Relaxed structures: LaRu2Si2

In LaRu2Si2, every Si atom was replaced by Ge or As. Each began in the structure of LaRu2Si2, and the atoms and the lattice relaxed within its symmetry.

LaRu2Ge2 (I4/mmm), relaxed in PBE (VASP):
{"group": "I4/mmm", "cell": {"a": 4.326, "c": 10.187}, "sites": [["Ge", "4e", 0, 0, 0.3644], ["La", "2a", 0, 0, 0], ["Ru", "4d", 0, 0.5, 0.25]]}

LaRu2As2 (I4/mmm), held on the lattice of LaRu2Si2, relaxed in PBE (VASP):
{"group": "I4/mmm", "cell": {"a": 4.24, "c": 9.984}, "sites": [["As", "4e", 0, 0, 0.3703], ["La", "2a", 0, 0, 0], ["Ru", "4d", 0, 0.5, 0.25]]}
